MnSi2 (I4/mmm)

This crystal was built from MnSn2 (I4/mcm) by replacing Sn by Si, then relaxing it anew from the MoSi2 type structure.

We optimised the atoms and lattice with plane-wave PBE in our DFT code, keeping the symmetry. For comparison we relaxed it with the machine-learned potential SevenNet-l3i5, r2SCAN (GPAW) and LDA (GPAW).

Computing times, on virtual CPUs of a shared Intel Xeon (Granite Rapids) server
Method | k-points | One run
PBE (our DFT code) | 13×13×13 | not given
LDA (GPAW) | 13×13×13 | 3.4 min on 1 CPU
r2SCAN (GPAW) | 13×13×13 | 2.6 min on 6 CPUs
SevenNet-l3i5 | n/a | under 1 s on 1 CPU
One run is the wall time to compute the 3-atom cell from scratch, at fixed geometry with those k-points, plus any analysis of its bands, orbitals and charges, which differs between methods.

The density of states is a broadened average over interpolated bands, and can be 20% or more from the value at the Fermi level itself. The formation energy's elemental references include antiferromagnetic fcc Mn. The Fermi velocity is from interpolated bands, which at times puts it 10 to 20% too low. Bulk MnSi2 (MoSi2 type) was computed with parallel spins. At its relaxed geometry under PBE, the lower of two antiparallel starts ends within 15 meV per magnetic atom, so the true order is left open.

Property | PBE | SevenNet-l3i5 | r2SCAN | LDA
Formation energy (eV/atom) | −0.326 | −0.386 | −0.188 | −0.379
Spin moment per atom (μB) | 0.31 | n/a | 0.32 | 0.28
Volume per atom (Å³) | 11.82 | 11.93 | 11.65 | 11.31
Bulk modulus (GPa) | 188 | 201 | n/a | n/a
Density of states at E_F (states/eV per atom) | 0.28 | n/a | 0.20 | 0.36
Shear modulus (GPa) | 125 | 70 | n/a | n/a
Debye temperature from elasticity (K) | 708 | 538 | n/a | n/a
Highest phonon at Γ (cm⁻¹) | 485 | 513 | n/a | n/a
Mean Fermi velocity (10⁵ m/s) | 4.2 | n/a | 4.9 | 3.8

It has no band gap in PBE, and the states at the Fermi level are mainly Mn d.

At 0 K, PBE finds no imaginary vibration at the zone centre.

The crystal is tetragonal, I4/mmm (No. 139), with a = 3.104 Å, c = 7.362 Å. Its sites are Mn 2a (0, 0, 0); Si 4e (0, 0, 0.337).